Relaxed structures: InGaP2

Biaxial strain was applied to InGaP2 in the (0001) plane. Positive strain is tensile. The atoms and the rest of the lattice relaxed, so that the only stress is the imposed one.

InGaP2 (P3m1), relaxed in PBEsol:
{"group": "P3m1", "cell": {"a": 3.987, "c": 13.193}, "sites": [["Ga", "1a", 0, 0, 0.2575], ["Ga", "1c", "2/3", "1/3", 0.4933], ["In", "1a", 0, 0, 0.7443], ["In", "1c", "2/3", "1/3", 0.0085], ["P", "1a", 0, 0, 0.4373], ["P", "1a", 0, 0, 0.9359], ["P", "1c", "2/3", "1/3", 0.2014], ["P", "1c", "2/3", "1/3", 0.6719]]}

InGaP2 (P3m1), -1.5% biaxial strain in the (0001) plane, relaxed in PBEsol:
{"group": "P3m1", "cell": {"a": 3.927, "c": 13.288}, "sites": [["Ga", "1a", 0, 0, 0.2583], ["Ga", "1c", "2/3", "1/3", 0.4936], ["In", "1a", 0, 0, 0.7453], ["In", "1c", "2/3", "1/3", 0.0099], ["P", "1a", 0, 0, 0.4365], ["P", "1a", 0, 0, 0.9349], ["P", "1c", "2/3", "1/3", 0.201], ["P", "1c", "2/3", "1/3", 0.6705]]}

InGaP2 (P3m1), -1.5% biaxial strain in the (0001) plane, relaxed in r2SCAN:
{"group": "P3m1", "cell": {"a": 3.942, "c": 13.34}, "sites": [["Ga", "1a", 0, 0, 0.2585], ["Ga", "1c", "2/3", "1/3", 0.4937], ["In", "1a", 0, 0, 0.745], ["In", "1c", "2/3", "1/3", 0.0098], ["P", "1a", 0, 0, 0.4365], ["P", "1a", 0, 0, 0.9349], ["P", "1c", "2/3", "1/3", 0.2012], ["P", "1c", "2/3", "1/3", 0.6704]]}

InGaP2 (P3m1), -3% biaxial strain in the (0001) plane, relaxed in PBEsol:
{"group": "P3m1", "cell": {"a": 3.867, "c": 13.388}, "sites": [["Ga", "1a", 0, 0, 0.2592], ["Ga", "1c", "2/3", "1/3", 0.494], ["In", "1a", 0, 0, 0.7463], ["In", "1c", "2/3", "1/3", 0.0114], ["P", "1a", 0, 0, 0.4357], ["P", "1a", 0, 0, 0.9339], ["P", "1c", "2/3", "1/3", 0.2006], ["P", "1c", "2/3", "1/3", 0.669]]}

InGaP2 (P3m1), -3% biaxial strain in the (0001) plane, relaxed in r2SCAN:
{"group": "P3m1", "cell": {"a": 3.882, "c": 13.433}, "sites": [["Ga", "1a", 0, 0, 0.2594], ["Ga", "1c", "2/3", "1/3", 0.4941], ["In", "1a", 0, 0, 0.746], ["In", "1c", "2/3", "1/3", 0.0113], ["P", "1a", 0, 0, 0.4357], ["P", "1a", 0, 0, 0.9339], ["P", "1c", "2/3", "1/3", 0.2008], ["P", "1c", "2/3", "1/3", 0.6689]]}

InGaP2 (P3m1), -4.5% biaxial strain in the (0001) plane, relaxed in PBEsol:
{"group": "P3m1", "cell": {"a": 3.808, "c": 13.492}, "sites": [["Ga", "1a", 0, 0, 0.2601], ["Ga", "1c", "2/3", "1/3", 0.4945], ["In", "1a", 0, 0, 0.7474], ["In", "1c", "2/3", "1/3", 0.0129], ["P", "1a", 0, 0, 0.4347], ["P", "1a", 0, 0, 0.9328], ["P", "1c", "2/3", "1/3", 0.2], ["P", "1c", "2/3", "1/3", 0.6676]]}

InGaP2 (P3m1), -4.5% biaxial strain in the (0001) plane, relaxed in r2SCAN:
{"group": "P3m1", "cell": {"a": 3.822, "c": 13.531}, "sites": [["Ga", "1a", 0, 0, 0.2602], ["Ga", "1c", "2/3", "1/3", 0.4945], ["In", "1a", 0, 0, 0.747], ["In", "1c", "2/3", "1/3", 0.0127], ["P", "1a", 0, 0, 0.4348], ["P", "1a", 0, 0, 0.9329], ["P", "1c", "2/3", "1/3", 0.2003], ["P", "1c", "2/3", "1/3", 0.6675]]}

InGaP2 (P3m1), -4.5% biaxial strain in the (0001) plane, other dimensions held, relaxed in PBEsol:
{"group": "P3m1", "cell": {"a": 3.808, "c": 13.193}, "sites": [["Ga", "1a", 0, 0, 0.2593], ["Ga", "1c", "2/3", "1/3", 0.4936], ["In", "1a", 0, 0, 0.7468], ["In", "1c", "2/3", "1/3", 0.0124], ["P", "1a", 0, 0, 0.4354], ["P", "1a", 0, 0, 0.9336], ["P", "1c", "2/3", "1/3", 0.2008], ["P", "1c", "2/3", "1/3", 0.6682]]}

InGaP2 (P3m1), -4.5% biaxial strain in the (0001) plane, other dimensions held, relaxed in r2SCAN:
{"group": "P3m1", "cell": {"a": 3.822, "c": 13.252}, "sites": [["Ga", "1a", 0, 0, 0.2595], ["Ga", "1c", "2/3", "1/3", 0.4937], ["In", "1a", 0, 0, 0.7465], ["In", "1c", "2/3", "1/3", 0.0123], ["P", "1a", 0, 0, 0.4354], ["P", "1a", 0, 0, 0.9335], ["P", "1c", "2/3", "1/3", 0.201], ["P", "1c", "2/3", "1/3", 0.6681]]}
